Relaxed structures: HfTi2N3

One point defect at a time was put into HfTi2N3: Hf vacancy; Ti-on-Hf antisite. The perfect cell has 24 atoms. Its lattice was held, and the atoms relaxed.

A neutral Ti-on-Hf antisite in HfTi2N3 (P-3m1), 24-atom cell, relaxed in r2SCAN (VASP):
{"group": "P-3m1", "cell": {"a": 6.166, "c": 7.466}, "sites": [["Hf", "3f", 0, 0.5, 0.5], ["N", "1a", 0, 0, 0], ["N", "2d", "1/3", "2/3", 0.674], ["N", "3e", 0, 0.5, 0], ["N", "6i", 0.1655, 0.331, 0.3281], ["Ti", "1b", 0, 0, 0.5], ["Ti", "2d", "1/3", "2/3", 0.1542], ["Ti", "6i", 0.1629, 0.3258, 0.8397]]}
